Computed properties of PbBi3O7 (C2221)

PbBi3O7 was derived from SnBi3O7 (C2221) by replacing Sn by Pb.

Method
Structure relaxed by r2SCAN in the program VASP. Relaxed separately: the machine-learned potential MACE-MPA-0.

Computing times, on virtual CPUs of a shared Intel Xeon server
Method | k-points | One run
r2SCAN (VASP) | 5×5×4 | not given
r2SCAN (GPAW) | 5×5×4 | 55 min on 8 CPUs
OFR2 (VASP) | 5×5×4 | not given
MACE-MPA-0 | n/a | under 1 s on 1 CPU
One run is the wall time to compute the 22-atom cell from scratch, at fixed geometry with those k-points, plus any analysis of its bands, orbitals and charges, which differs between methods.

A machine-learned potential finds that this structure, once disturbed, distorts and gains at least 16 meV per atom. The density of states is a broadened average over interpolated bands, and can be 20% or more from the value at the Fermi level itself. A review of the runs doubts the density of states, as the average over energy may be far from the value at the Fermi level itself, and can even change the other way.

Structure
data_PbBi3O7
_symmetry_space_group_name_H-M 'C2221'
_symmetry_Int_Tables_number 20
_cell_length_a 7.912
_cell_length_b 10.897
_cell_length_c 7.812
_cell_angle_alpha 90
_cell_angle_beta 90
_cell_angle_gamma 90
loop_
_atom_site_label
_atom_site_fract_x
_atom_site_fract_y
_atom_site_fract_z
O1 0 0.1357 0.75
O2 0 0.4148 0.25
O3 0 0.1484 0.25
O4 0.3101 0.1399 0.0439
O5 0.2813 0.1161 0.4543
Pb1 0.4945 0 0
Bi1 0.9603 0 0
Bi2 0.234 0.262 0.2629

Properties
Property | r2SCAN | MACE-MPA-0
Formation energy (eV/atom) | −1.137 | −1.240
Volume per atom (Å³) | 15.31 | 15.71
Density of states within 0.4 eV of E_F (states/eV per atom) | 0.29 | n/a

It has no band gap in r2SCAN, and the states at the Fermi level are mainly O p and Bi s. The hybrid HSE06 in the program VASP has no result, as it failed a test of convergence.

Stability
At 0 K, MACE-MPA-0 finds it unstable, with imaginary vibration at the zone centre (down to 60i cm⁻¹).